Relaxed structures: Ba6MoW3O18

In Ba6MoW3O18, every Ba atom was replaced by Ca, Sr or Pb. Each began in the structure of Ba6MoW3O18, and the atoms and the lattice relaxed within its symmetry.

Ba6MoW3O18 (R3), relaxed in r2SCAN (VASP):
{"group": "R3", "cell": {"a": 10.159, "c": 13.978}, "sites": [["Ba", "9b", 0.0007, 0.3285, 0.2495], ["Ba", "9b", 0.0044, 0.6681, 0.4177], ["Mo", "3a", 0, 0, 0.1422], ["O", "9b", 0.0001, 0.1456, 0.7507], ["O", "9b", 0.0004, 0.8544, 0.2492], ["O", "9b", 0.0007, 0.1622, 0.41], ["O", "9b", 0.0016, 0.839, 0.9119], ["O", "9b", 0.1619, 0.0018, 0.0893], ["O", "9b", 0.1626, 0.1611, 0.5896], ["W", "3a", 0, 0, 0.353], ["W", "3a", 0, 0, 0.6453], ["W", "3a", 0, 0, 0.8559]]}

Ba6MoW3O18 (R3), relaxed in PBEsol (VASP):
{"group": "R3", "cell": {"a": 10.064, "c": 13.853}, "sites": [["Ba", "9b", 0.0007, 0.3275, 0.2494], ["Ba", "9b", 0.0052, 0.668, 0.4178], ["Mo", "3a", 0, 0, 0.142], ["O", "9b", 0.0006, 0.8532, 0.2491], ["O", "9b", 0.0009, 0.164, 0.4108], ["O", "9b", 0.0024, 0.8376, 0.9127], ["O", "9b", 0.147, 0.0001, 0.7507], ["O", "9b", 0.1637, 0.0024, 0.0885], ["O", "9b", 0.1644, 0.1627, 0.5887], ["W", "3a", 0, 0, 0.3533], ["W", "3a", 0, 0, 0.645], ["W", "3a", 0, 0, 0.8563]]}

Ca6MoW3O18 (R3), relaxed in PBEsol (VASP):
{"group": "R3", "cell": {"a": 9.608, "c": 14.622}, "sites": [["Ca", "9b", 0.0018, 0.3184, 0.9812], ["Ca", "9b", 0.0177, 0.668, 0.1494], ["Mo", "3a", 0, 0, 0.1296], ["O", "9b", 0.0852, 0.1788, 0.2321], ["O", "9b", 0.0879, 0.8937, 0.8898], ["O", "9b", 0.0952, 0.1942, 0.5754], ["O", "9b", 0.1785, 0.0853, 0.7324], ["O", "9b", 0.1931, 0.1031, 0.0757], ["O", "9b", 0.194, 0.096, 0.3887], ["W", "3a", 0, 0, 0.3295], ["W", "3a", 0, 0, 0.6336], ["W", "3a", 0, 0, 0.8328]]}

Sr6MoW3O18 (R3), relaxed in PBEsol (VASP):
{"group": "R3", "cell": {"a": 9.803, "c": 13.445}, "sites": [["Mo", "3a", 0, 0, 0.1393], ["O", "9b", 0.0321, 0.8669, 0.2489], ["O", "9b", 0.0334, 0.85, 0.586], ["O", "9b", 0.0368, 0.8526, 0.9141], ["O", "9b", 0.1653, 0.033, 0.75], ["O", "9b", 0.1829, 0.4836, 0.0793], ["O", "9b", 0.1832, 0.0363, 0.0867], ["Sr", "9b", 0.0017, 0.327, 0.2499], ["Sr", "9b", 0.0064, 0.6698, 0.4204], ["W", "3a", 0, 0, 0.3549], ["W", "3a", 0, 0, 0.6423], ["W", "3a", 0, 0, 0.8578]]}

Pb6MoW3O18 (R3), relaxed in PBEsol (VASP):
{"group": "R3", "cell": {"a": 10.115, "c": 14.79}, "sites": [["Mo", "3a", 0, 0, 0.1348], ["O", "9b", 0.0186, 0.8507, 0.8956], ["O", "9b", 0.0187, 0.1678, 0.3948], ["O", "9b", 0.0479, 0.1782, 0.083], ["O", "9b", 0.0514, 0.871, 0.5829], ["O", "9b", 0.1634, 0.0523, 0.7388], ["O", "9b", 0.1637, 0.112, 0.2384], ["Pb", "9b", 0.0199, 0.3811, 0.6261], ["Pb", "9b", 0.0232, 0.6402, 0.1272], ["W", "3a", 0, 0, 0.3324], ["W", "3a", 0, 0, 0.6376], ["W", "3a", 0, 0, 0.8348]]}

Pb6MoW3O18 (R3), held on the lattice of Ba6MoW3O18, relaxed in r2SCAN (VASP):
{"group": "R3", "cell": {"a": 10.158, "c": 13.982}, "sites": [["Mo", "3a", 0, 0, 0.1291], ["O", "9b", 0.0395, 0.8613, 0.5781], ["O", "9b", 0.0398, 0.8623, 0.9007], ["O", "9b", 0.0418, 0.8798, 0.2374], ["O", "9b", 0.1617, 0.0421, 0.7382], ["O", "9b", 0.1743, 0.0325, 0.4003], ["O", "9b", 0.1786, 0.0427, 0.0778], ["Pb", "9b", 0.0017, 0.678, 0.4609], ["Pb", "9b", 0.0033, 0.3293, 0.9587], ["W", "3a", 0, 0, 0.3395], ["W", "3a", 0, 0, 0.6334], ["W", "3a", 0, 0, 0.8425]]}

Pb6MoW3O18 (R3), held on the lattice of Ba6MoW3O18, relaxed in PBEsol (VASP):
{"group": "R3", "cell": {"a": 10.062, "c": 13.855}, "sites": [["Mo", "3a", 0, 0, 0.1296], ["O", "9b", 0.0445, 0.8631, 0.578], ["O", "9b", 0.0445, 0.8636, 0.9021], ["O", "9b", 0.0478, 0.8827, 0.2382], ["O", "9b", 0.1647, 0.0475, 0.7391], ["O", "9b", 0.1774, 0.0366, 0.4021], ["O", "9b", 0.1821, 0.0494, 0.0779], ["Pb", "9b", 0.0025, 0.3404, 0.6224], ["Pb", "9b", 0.0032, 0.6783, 0.4577], ["W", "3a", 0, 0, 0.3407], ["W", "3a", 0, 0, 0.6337], ["W", "3a", 0, 0, 0.8435]]}
